Relaxed structures: Si8C7Ge

The amount of As in Si8C7Ge was varied, by putting it in place of one C atom (site 5 of 7) in cells of 32 and 16 atoms. In each cell the atoms and the lattice relaxed.

Si8C7Ge (Pm), relaxed in PBEsol (GPAW):
{"group": "Pm", "cell": {"a": 5.552, "b": 3.125, "c": 10.676, "beta": 99.85}, "sites": [["C", "1a", 0.0062, 0, 0.9922], ["C", "1a", 0.2503, 0, 0.7499], ["C", "1a", 0.4944, 0, 0.5086], ["C", "1b", 0.0105, 0.5, 0.5148], ["C", "1b", 0.2494, 0.5, 0.2496], ["C", "1b", 0.4913, 0.5, 0.9839], ["C", "1b", 0.7508, 0.5, 0.7507], ["Ge", "1a", 0.7621, 0, 0.258], ["Si", "1a", 0.0978, 0, 0.1743], ["Si", "1a", 0.309, 0, 0.9267], ["Si", "1a", 0.5593, 0, 0.6916], ["Si", "1a", 0.8198, 0, 0.4715], ["Si", "1b", 0.0669, 0.5, 0.6938], ["Si", "1b", 0.3119, 0.5, 0.4406], ["Si", "1b", 0.5072, 0.5, 0.1599], ["Si", "1b", 0.813, 0.5, 0.9339]]}

As substituting for C (site 5 of 7) in Si8C7Ge (Pm), 7.14% As, relaxed in PBEsol (GPAW):
32
Lattice="0 -6.3226 0 5.5192 -3.1613 -0.0091 -1.8578 3.1613 10.8506" pbc="T T T"
Si 3.201 -4.742 1.527
Si 2.394 -1.581 1.638
Si 0.074 -3.003 1.728
Si 0.074 -0.158 1.728
As 1.225 -4.742 2.696
C 0.828 -1.581 2.672
Ge 3.739 -6.593 2.898
Ge 3.739 -2.891 2.898
Si 0.864 -1.581 4.822
Si 0.885 -4.742 5.088
Si 3.627 -6.324 5.175
Si 3.627 -3.16 5.175
C 1.769 -3.136 5.607
C -0.933 -1.581 5.619
C 1.769 -0.025 5.607
C -0.94 1.581 5.692
Si 1.789 -3.146 7.537
Si -0.945 -1.581 7.543
Si 1.789 -0.015 7.537
Si -0.939 1.581 7.577
C 2.719 -4.742 8.142
C -0.034 -3.154 8.149
C 2.737 -1.581 8.127
C -0.034 -0.007 8.149
Si -0.039 -3.149 10.027
Si 2.748 -1.581 10.014
Si -0.039 -0.012 10.027
Si 2.721 -4.742 10.082
C 0.847 -4.742 10.63
C 0.902 -1.581 10.576
C 3.664 -6.331 10.668
C 3.664 -3.153 10.668

As substituting for C (site 5 of 7) in Si8C7Ge (Pm), 14.3% As, relaxed in PBEsol (GPAW):
16
Lattice="0 -3.075 0 -5.2874 0 0.334 2.503 0 -12.7802" pbc="T T T"
Si -0.171 -1.537 -11.316
Si -2.109 0 -11.215
Ge 1.46 0 -9.79
As -1.657 -1.537 -8.235
Si -0.242 0 -6.355
Si -2.731 -1.537 -6.067
C 0.755 -1.537 -5.829
C -1.878 0 -5.427
Si -1.749 0 -3.587
Si -4.415 -1.537 -3.535
C -0.824 -1.537 -3.033
C -3.502 0 -2.938
Si -0.708 -1.537 -1.137
Si -3.374 0 -1.058
C -2.458 -1.537 -0.448
C -5.07 0 -0.262
